Relaxed structures: TaNbC2

A uniaxial stress strained TaNbC2 along [001]. Positive strain is tensile. Indices refer to the conventional cell of the ordered crystal (C2/m). On the cubic axes of the simpler crystal in which Nb and Ta aren't told apart, [001] is of the type <211>. The atoms and the rest of the lattice relaxed, so that the only stress is the imposed one.

TaNbC2 (C2/m), -1.6% uniaxial strain along [001], relaxed in r2SCAN (VASP):
{"group": "C2/m", "cell": {"a": 10.527, "b": 3.174, "c": 5.397, "beta": 99.62}, "sites": [["C", "2a", 0, 0, 0], ["C", "2d", 0, 0.5, 0.5], ["C", "4i", 0.249, 0.5, 0.2538], ["Nb", "4i", 0.1264, 0.5, 0.8761], ["Ta", "4i", 0.1244, 0, 0.3739]]}

TaNbC2 (C2/m), -1.6% uniaxial strain along [001], relaxed in PBEsol (GPAW):
{"group": "C2/m", "cell": {"a": 10.456, "b": 3.152, "c": 5.357, "beta": 99.55}, "sites": [["C", "2a", 0, 0, 0], ["C", "2d", 0, 0.5, 0.5], ["C", "4i", 0.2494, 0.5, 0.2523], ["Nb", "4i", 0.126, 0.5, 0.876], ["Ta", "4i", 0.1244, 0, 0.3742]]}

TaNbC2 (C2/m), -0.8% uniaxial strain along [001], relaxed in r2SCAN (VASP):
{"group": "C2/m", "cell": {"a": 10.509, "b": 3.168, "c": 5.441, "beta": 99.84}, "sites": [["C", "2a", 0, 0, 0], ["C", "2d", 0, 0.5, 0.5], ["C", "4i", 0.2491, 0.5, 0.2541], ["Nb", "4i", 0.1266, 0.5, 0.8765], ["Ta", "4i", 0.1244, 0, 0.3739]]}

TaNbC2 (C2/m), -0.8% uniaxial strain along [001], relaxed in PBEsol (GPAW):
{"group": "C2/m", "cell": {"a": 10.438, "b": 3.146, "c": 5.4, "beta": 99.8}, "sites": [["C", "2a", 0, 0, 0], ["C", "2d", 0, 0.5, 0.5], ["C", "4i", 0.2494, 0.5, 0.2525], ["Nb", "4i", 0.1262, 0.5, 0.8762], ["Ta", "4i", 0.1244, 0, 0.3741]]}

TaNbC2 (C2/m), +0.8% uniaxial strain along [001], relaxed in r2SCAN (VASP):
{"group": "C2/m", "cell": {"a": 10.473, "b": 3.158, "c": 5.529, "beta": 100.23}, "sites": [["C", "2a", 0, 0, 0], ["C", "2d", 0, 0.5, 0.5], ["C", "4i", 0.2492, 0.5, 0.255], ["Nb", "4i", 0.1274, 0.5, 0.8779], ["Ta", "4i", 0.1245, 0, 0.3741]]}

TaNbC2 (C2/m), +0.8% uniaxial strain along [001], relaxed in PBEsol (GPAW):
{"group": "C2/m", "cell": {"a": 10.401, "b": 3.136, "c": 5.488, "beta": 100.25}, "sites": [["C", "2a", 0, 0, 0], ["C", "2d", 0, 0.5, 0.5], ["C", "4i", 0.2495, 0.5, 0.2531], ["Nb", "4i", 0.1266, 0.5, 0.8768], ["Ta", "4i", 0.1243, 0, 0.374]]}

TaNbC2 (C2/m), +1.6% uniaxial strain along [001], relaxed in r2SCAN (VASP):
{"group": "C2/m", "cell": {"a": 10.453, "b": 3.153, "c": 5.573, "beta": 100.37}, "sites": [["C", "2a", 0, 0, 0], ["C", "2d", 0, 0.5, 0.5], ["C", "4i", 0.2493, 0.5, 0.2557], ["Nb", "4i", 0.128, 0.5, 0.8792], ["Ta", "4i", 0.1245, 0, 0.3741]]}

TaNbC2 (C2/m), +1.6% uniaxial strain along [001], relaxed in PBEsol (GPAW):
{"group": "C2/m", "cell": {"a": 10.382, "b": 3.132, "c": 5.531, "beta": 100.45}, "sites": [["C", "2a", 0, 0, 0], ["C", "2d", 0, 0.5, 0.5], ["C", "4i", 0.2496, 0.5, 0.2535], ["Nb", "4i", 0.1269, 0.5, 0.8774], ["Ta", "4i", 0.1243, 0, 0.3739]]}

TaNbC2 (C2/m), +1.6% uniaxial strain along [001], other dimensions held, relaxed in r2SCAN (VASP):
{"group": "C2/m", "cell": {"a": 10.497, "b": 3.163, "c": 5.573, "beta": 100.21}, "sites": [["C", "2a", 0, 0, 0], ["C", "2d", 0, 0.5, 0.5], ["C", "4i", 0.2492, 0.5, 0.2557], ["Nb", "4i", 0.128, 0.5, 0.8791], ["Ta", "4i", 0.1245, 0, 0.3742]]}

TaNbC2 (C2/m), +1.6% uniaxial strain along [001], other dimensions held, relaxed in PBEsol (GPAW):
{"group": "C2/m", "cell": {"a": 10.425, "b": 3.141, "c": 5.531, "beta": 100.19}, "sites": [["C", "2a", 0, 0, 0], ["C", "2d", 0, 0.5, 0.5], ["C", "4i", 0.2495, 0.5, 0.2535], ["Nb", "4i", 0.1269, 0.5, 0.8775], ["Ta", "4i", 0.1243, 0, 0.374]]}
